Relaxed structures: Ba2FeNbO6

Biaxial strain was applied to Ba2FeNbO6 in the (001) plane. Positive strain is tensile. The atoms and the rest of the lattice relaxed, so that the only stress is the imposed one.

Ba2FeNbO6 (P4/mmm), -2% biaxial strain in the (001) plane, spin-polarized, relaxed in PBEsol (VASP):
{"group": "P4/mmm", "cell": {"a": 3.914, "c": 8.445}, "sites": [["Ba", "2g", 0, 0, 0.2295], ["Fe", "1c", 0.5, 0.5, 0], ["Nb", "1d", 0.5, 0.5, 0.5], ["O", "2e", 0, 0.5, 0.5], ["O", "2f", 0, 0.5, 0], ["O", "2h", 0.5, 0.5, 0.2659]]}

Ba2FeNbO6 (P4/mmm), -1% biaxial strain in the (001) plane, spin-polarized, relaxed in PBEsol (VASP):
{"group": "P4/mmm", "cell": {"a": 3.954, "c": 8.348}, "sites": [["Ba", "2g", 0, 0, 0.2296], ["Fe", "1c", 0.5, 0.5, 0], ["Nb", "1d", 0.5, 0.5, 0.5], ["O", "2e", 0, 0.5, 0.5], ["O", "2f", 0, 0.5, 0], ["O", "2h", 0.5, 0.5, 0.2641]]}

Ba2FeNbO6 (P4/mmm), +1% biaxial strain in the (001) plane, spin-polarized, relaxed in PBEsol (VASP):
{"group": "P4/mmm", "cell": {"a": 4.034, "c": 8.175}, "sites": [["Ba", "2g", 0, 0, 0.2299], ["Fe", "1c", 0.5, 0.5, 0], ["Nb", "1d", 0.5, 0.5, 0.5], ["O", "2e", 0, 0.5, 0.5], ["O", "2f", 0, 0.5, 0], ["O", "2h", 0.5, 0.5, 0.261]]}

Ba2FeNbO6 (P4/mmm), +2% biaxial strain in the (001) plane, spin-polarized, relaxed in PBEsol (VASP):
{"group": "P4/mmm", "cell": {"a": 4.074, "c": 8.085}, "sites": [["Ba", "2g", 0, 0, 0.2301], ["Fe", "1c", 0.5, 0.5, 0], ["Nb", "1d", 0.5, 0.5, 0.5], ["O", "2e", 0, 0.5, 0.5], ["O", "2f", 0, 0.5, 0], ["O", "2h", 0.5, 0.5, 0.2592]]}

Ba2FeNbO6 (P4/mmm), +2% biaxial strain in the (001) plane, other dimensions held, spin-polarized, relaxed in PBEsol (VASP):
{"group": "P4/mmm", "cell": {"a": 4.074, "c": 8.261}, "sites": [["Ba", "2g", 0, 0, 0.2297], ["Fe", "1c", 0.5, 0.5, 0], ["Nb", "1d", 0.5, 0.5, 0.5], ["O", "2e", 0, 0.5, 0.5], ["O", "2f", 0, 0.5, 0], ["O", "2h", 0.5, 0.5, 0.2632]]}
